Relaxed structures: KSnTe2

In KSnTe2, every K atom was replaced by Na, Rb or Cs. Each began in the structure of KSnTe2, and the atoms and the lattice relaxed within its symmetry.

KSnTe2 (I4/mcm), unstable to distortion according to a learned potential, relaxed in PBEsol (GPAW):
{"group": "I4/mcm", "cell": {"a": 8.451, "c": 7.402}, "sites": [["K", "4a", 0, 0, 0.25], ["Sn", "4b", 0, 0.5, 0.25], ["Te", "8h", 0.1899, 0.3101, 0.5]]}

KSnTe2 (I4/mcm), unstable to distortion according to a learned potential, relaxed in vdW-DF-cx (SIESTA):
{"group": "I4/mcm", "cell": {"a": 8.503, "c": 7.533}, "sites": [["K", "4a", 0, 0, 0.25], ["Sn", "4b", 0, 0.5, 0.25], ["Te", "8h", 0.1927, 0.3073, 0.5]]}

NaSnTe2 (I4/mcm), unstable to distortion according to a learned potential, relaxed in PBEsol (GPAW):
{"group": "I4/mcm", "cell": {"a": 8.079, "c": 7.328}, "sites": [["Na", "4a", 0, 0, 0.25], ["Sn", "4b", 0, 0.5, 0.25], ["Te", "8h", 0.1994, 0.3006, 0.5]]}

NaSnTe2 (I4/mcm), unstable to distortion according to a learned potential, relaxed in vdW-DF-cx (SIESTA):
{"group": "I4/mcm", "cell": {"a": 8.187, "c": 7.447}, "sites": [["Na", "4a", 0, 0, 0.25], ["Sn", "4b", 0, 0.5, 0.25], ["Te", "8h", 0.2007, 0.2993, 0.5]]}

RbSnTe2 (I4/mcm), unstable to distortion according to a learned potential, relaxed in PBEsol (GPAW):
{"group": "I4/mcm", "cell": {"a": 8.699, "c": 7.435}, "sites": [["Rb", "4a", 0, 0, 0.25], ["Sn", "4b", 0, 0.5, 0.25], ["Te", "8h", 0.184, 0.316, 0.5]]}

RbSnTe2 (I4/mcm), unstable to distortion according to a learned potential, relaxed in vdW-DF-cx (SIESTA):
{"group": "I4/mcm", "cell": {"a": 8.729, "c": 7.562}, "sites": [["Rb", "4a", 0, 0, 0.25], ["Sn", "4b", 0, 0.5, 0.25], ["Te", "8h", 0.1873, 0.3127, 0.5]]}

CsSnTe2 (I4/mcm), unstable to distortion according to a learned potential, relaxed in PBEsol (GPAW):
{"group": "I4/mcm", "cell": {"a": 9.011, "c": 7.485}, "sites": [["Cs", "4a", 0, 0, 0.25], ["Sn", "4b", 0, 0.5, 0.25], ["Te", "8h", 0.1769, 0.3231, 0.5]]}

CsSnTe2 (I4/mcm), unstable to distortion according to a learned potential, relaxed in vdW-DF-cx (SIESTA):
{"group": "I4/mcm", "cell": {"a": 9.004, "c": 7.619}, "sites": [["Cs", "4a", 0, 0, 0.25], ["Sn", "4b", 0, 0.5, 0.25], ["Te", "8h", 0.1808, 0.3192, 0.5]]}

RbSnTe2 (I4/mcm), held on the lattice of KSnTe2, relaxed in r2SCAN (VASP):
{"group": "I4/mcm", "cell": {"a": 8.689, "c": 7.507}, "sites": [["Rb", "4a", 0, 0, 0.25], ["Sn", "4b", 0, 0.5, 0.25], ["Te", "8h", 0.1834, 0.3166, 0.5]]}

RbSnTe2 (I4/mcm), held on the lattice of KSnTe2, relaxed in PBEsol (GPAW):
{"group": "I4/mcm", "cell": {"a": 8.451, "c": 7.403}, "sites": [["Rb", "4a", 0, 0, 0.25], ["Sn", "4b", 0, 0.5, 0.25], ["Te", "8h", 0.1887, 0.3113, 0.5]]}

RbSnTe2 (I4/mcm), held on the lattice of KSnTe2, relaxed in vdW-DF-cx (SIESTA):
{"group": "I4/mcm", "cell": {"a": 8.502, "c": 7.533}, "sites": [["Rb", "4a", 0, 0, 0.25], ["Sn", "4b", 0, 0.5, 0.25], ["Te", "8h", 0.1915, 0.3085, 0.5]]}
